Mg2LuTaO6 (R3)

This crystal was built from Mg2ScTaO6 (R3) by replacing Sc by Lu.

Method
We optimised the atoms and lattice with plane-wave r2SCAN in VASP, keeping the symmetry. For comparison we relaxed it with the hybrid HSE06 (VASP), PBEsol (VASP) and the machine-learned potential MACE-MPA-0.

Computing times, on virtual CPUs of a shared Intel Xeon server
Method | k-points | One run
r2SCAN (VASP) | 6×6×6 | not given
PBEsol (VASP) | 6×6×6 | not given
r2SCAN+rVV10 (VASP) | 6×6×6 | not given
TASK (GPAW) | 6×6×6 | 3.6 min on 6 CPUs
HSEsol (VASP) | 4×4×4 | not given
HSE06 (VASP) | 3×3×3 | not given
MACE-MPA-0 | n/a | under 1 s on 1 CPU
One run is the wall time to compute the 10-atom cell from scratch, at fixed geometry with those k-points, plus any analysis of its bands, orbitals and charges, which differs between methods. Semilocal runs correct the energies, forces and stresses of HSE06 (VASP) for a coarse k-mesh, and a single run's time leaves them out.

The HSE06 k-mesh is coarse, which can put its gap about 0.05 eV off.

Structure
Trigonal, R3 (No. 146, hexagonal axes), with a = 5.276 Å, c = 14.242 Å
O 9b (0.0249, 0.3412, 0.2699), 9b (0.2784, 0.2964, 0.1097)
Mg 3a (0, 0, 0.0006), 3a (0, 0, 0.5013)
Lu 3a (0, 0, 0.7152)
Ta 3a (0, 0, 0.2069)

Lu has 6 O at 2.14 to 2.31 Å; Mg has 6 O at 2.01 to 2.21 Å; Ta has 6 O at 1.96 to 2.06 Å.

Stability
At 0 K, PBEsol finds no imaginary vibration at the zone centre.

Properties
Property | Method and value
Band gap (eV) | r2SCAN gives 4.91, HSE06 gives 6.20, PBEsol gives 4.36
Formation energy (eV/atom) | r2SCAN gives −3.309, HSE06 gives −3.139, PBEsol gives −3.085, MACE-MPA-0 gives −3.196
Volume per atom (Å³) | r2SCAN gives 11.44, HSE06 gives 11.48, PBEsol gives 11.42, MACE-MPA-0 gives 11.76
Mean static permittivity | PBEsol gives 16.2
Bulk modulus (GPa) | r2SCAN gives 162, PBEsol gives 156, MACE-MPA-0 gives 151
Harmonic-mean electron mass (m_e) | HSE06 gives 1.942, PBEsol gives 1.964
Long-wavelength refractive index | PBEsol gives 2.05
Shear modulus (GPa) | r2SCAN gives 89, PBEsol gives 82, MACE-MPA-0 gives 83

In r2SCAN the gap is indirect; the valence edge is mainly O p; the conduction edge is mainly Ta d.